Relaxed structures: PbO2

In PbO2, one Pb atom in 8 was replaced by Na, Y or Ir. All runs used one cell of 24 atoms, in which the atoms and the lattice relaxed.

Na substituting for Pb in PbO2 (Pnma), 1 in 8, relaxed in r2SCAN:
24
Lattice="-0.0538 3.5553 5.536 -0.0538 -3.5553 5.536 8.0631 0 -0.0761" pbc="T T T"
Pb 5.25 0.889 1.74
O 1.039 -1.047 2.328
O 3.128 0.889 2.287
O 4.945 -0.928 3.245
O 6.91 0.889 3.233
Pb 2.731 -0.894 3.685
Pb 6.765 -0.897 4.554
Pb 6.765 2.674 4.554
O 3.002 -2.666 4.864
O 0.868 -0.775 5.017
O 2.978 0.889 4.966
O 0.868 2.553 5.017
O 6.948 -2.666 5.874
O 5.012 -0.866 6.037
O 7.041 0.889 5.966
O 5.012 2.644 6.037
Na 1.124 -2.666 6.522
Pb 1.217 0.889 6.453
Pb 5.237 0.889 7.299
O 3.111 0.889 7.685
O 0.986 -0.731 7.864
O 6.958 0.889 8.72
O 4.891 -0.849 8.781
Pb 2.678 -0.884 9.221

Na substituting for Pb in PbO2 (Pnma), 1 in 8, relaxed in PBEsol:
24
Lattice="-0.0304 3.5501 5.5601 -0.0304 -3.5501 5.5601 8.0524 0 -0.0423" pbc="T T T"
Pb 5.249 0.888 1.768
O 3.114 0.888 2.326
O 1.032 -1.049 2.363
O 4.962 -0.915 3.257
O 6.948 0.888 3.253
Pb 2.738 -0.897 3.719
Pb 6.782 -0.894 4.585
Pb 6.782 2.669 4.585
O 3.028 -2.663 4.921
O 3.004 0.888 5.021
O 0.895 -0.787 5.063
O 0.895 2.562 5.063
O 6.964 -2.663 5.919
O 7.055 0.888 6.007
O 5.014 -0.868 6.059
O 5.014 2.643 6.059
Pb 1.246 0.888 6.498
Na 1.135 -2.663 6.586
Pb 5.265 0.888 7.343
O 3.137 0.888 7.753
O 1.002 -0.726 7.923
O 4.932 -0.86 8.817
O 7 0.888 8.77
Pb 2.707 -0.878 9.279

Y substituting for Pb in PbO2 (Pnma), 1 in 8, relaxed in r2SCAN:
24
Lattice="0.0387 3.5594 5.644 0.0387 -3.5594 5.644 8.0339 0 0.0562" pbc="T T T"
Pb 5.328 0.89 1.971
O 1.153 -0.988 2.223
O 3.143 0.89 2.301
O 4.945 -0.868 3.42
O 6.984 0.89 3.496
Pb 2.735 -0.903 3.718
Pb 6.756 -0.887 4.809
Pb 6.756 2.667 4.809
O 2.936 -2.67 4.966
O 2.964 0.89 5.012
O 0.899 -0.856 5.096
O 0.899 2.636 5.096
O 7.119 -2.67 6.246
O 5.133 -0.881 6.315
O 7.166 0.89 6.27
O 5.133 2.661 6.315
Pb 1.361 0.89 6.528
Y 1.333 -2.67 6.575
Pb 5.396 0.89 7.622
O 1.191 -0.791 7.867
O 3.259 0.89 7.891
O 4.984 -0.912 9.064
O 6.987 0.89 9.16
Pb 2.774 -0.877 9.362

Y substituting for Pb in PbO2 (Pnma), 1 in 8, relaxed in PBEsol:
24
Lattice="0.0377 3.5497 5.6507 0.0377 -3.5497 5.6507 8.057 0 0.0546" pbc="T T T"
Pb 5.347 0.887 1.981
O 1.144 -0.975 2.217
O 3.142 0.887 2.301
O 4.961 -0.871 3.427
O 7.015 0.887 3.491
Pb 2.736 -0.9 3.716
Pb 6.775 -0.885 4.819
Pb 6.775 2.66 4.819
O 2.94 -2.662 4.984
O 2.986 0.887 5.023
O 0.907 -0.86 5.103
O 0.907 2.635 5.103
O 7.15 -2.662 6.251
O 5.136 -0.882 6.322
O 7.181 0.887 6.27
O 5.136 2.656 6.322
Pb 1.366 0.887 6.531
Y 1.34 -2.662 6.577
Pb 5.409 0.887 7.638
O 1.182 -0.8 7.868
O 3.254 0.887 7.907
O 4.998 -0.904 9.077
O 7.026 0.887 9.159
Pb 2.774 -0.875 9.366

Y substituting for Pb in PbO2 (Pnma), 1 in 8, relaxed in HSE06:
24
Lattice="0.0294 3.5474 5.6256 0.0294 -3.5474 5.6256 8.0085 0 0.0429" pbc="T T T"
Pb 5.319 0.887 1.979
O 1.188 -0.991 2.189
O 3.16 0.887 2.252
O 4.908 -0.867 3.406
O 6.892 0.887 3.542
Pb 2.727 -0.898 3.667
Pb 6.722 -0.885 4.817
Pb 6.722 2.659 4.817
O 2.87 -2.661 4.874
O 2.887 0.887 4.928
O 0.864 -0.847 5.073
O 0.864 2.62 5.073
O 7.093 -2.661 6.264
O 5.151 -0.877 6.314
O 7.148 0.887 6.286
O 5.151 2.651 6.314
Y 1.335 -2.661 6.518
Pb 1.352 0.887 6.478
Pb 5.383 0.887 7.611
O 1.217 -0.783 7.814
O 3.264 0.887 7.806
O 4.937 -0.906 9.032
O 6.897 0.887 9.184
Pb 2.757 -0.876 9.293

Ir substituting for Pb in PbO2 (Pnma), 1 in 8, relaxed in r2SCAN (doubtful):
24
Lattice="-0.1555 3.4982 5.5524 -0.1555 -3.4982 5.5524 8.1849 0 -0.2262" pbc="T T T"
Pb 5.235 0.875 1.798
O 1.049 -0.628 2.034
O 3.028 0.875 1.983
O 4.828 -0.883 3.22
O 6.935 0.875 3.176
Pb 2.631 -0.849 3.594
Pb 6.764 -0.884 4.497
Pb 6.764 2.633 4.497
O 2.825 0.875 4.894
O 2.721 -2.624 5.031
O 0.86 -1.014 5.041
O 0.86 2.763 5.041
O 7.412 -2.624 5.858
O 7.154 0.875 5.867
O 5.14 -0.926 6.029
O 5.14 2.675 6.029
Ir 1.159 -2.624 6.303
Pb 1.134 0.875 6.398
Pb 5.146 0.875 7.285
O 0.894 -1.121 7.586
O 2.855 0.875 7.756
O 6.808 0.875 8.708
O 4.673 -0.866 8.772
Pb 2.475 -0.9 9.147

Ir substituting for Pb in PbO2 (Pnma), 1 in 8, relaxed in PBEsol:
24
Lattice="-0.1668 3.4914 5.5535 -0.1668 -3.4914 5.5535 8.2162 0 -0.2419" pbc="T T T"
Pb 5.246 0.873 1.79
O 1.043 -0.612 2.028
O 3.024 0.873 1.973
O 4.846 -0.879 3.205
O 6.972 0.873 3.153
Pb 2.635 -0.847 3.592
Pb 6.777 -0.881 4.487
Pb 6.777 2.626 4.487
O 2.84 0.873 4.905
O 2.722 -2.619 5.048
O 0.857 -1.024 5.048
O 0.857 2.77 5.048
O 7.44 -2.619 5.85
O 7.155 0.873 5.862
O 5.132 -0.928 6.004
O 5.132 2.674 6.004
Ir 1.151 -2.619 6.302
Pb 1.127 0.873 6.393
Pb 5.151 0.873 7.271
O 0.876 -1.133 7.581
O 2.857 0.873 7.754
O 6.826 0.873 8.689
O 4.679 -0.867 8.758
Pb 2.469 -0.898 9.146

Ir substituting for Pb in PbO2 (Pnma), 1 in 8, relaxed in HSE06:
24
Lattice="-0.1717 3.4704 5.5065 -0.1717 -3.4704 5.5065 8.3035 0 -0.2448" pbc="T T T"
Pb 5.233 0.868 1.817
O 3.051 0.868 1.922
O 1.119 -0.661 1.973
O 4.817 -0.866 3.215
O 6.931 0.868 3.164
Pb 2.642 -0.848 3.525
Pb 6.87 -0.869 4.491
Pb 6.87 2.604 4.491
O 2.801 0.868 4.801
O 2.736 -2.603 4.934
O 0.877 -1.015 4.949
O 0.877 2.75 4.949
O 7.579 -2.603 5.783
O 7.347 0.868 5.799
O 5.296 -0.904 6.033
O 5.296 2.64 6.033
Ir 1.185 -2.603 6.2
Pb 1.164 0.868 6.294
Pb 5.133 0.868 7.282
O 0.948 -1.074 7.48
O 2.868 0.868 7.647
O 4.645 -0.869 8.721
O 6.767 0.868 8.68
Pb 2.471 -0.887 9.032
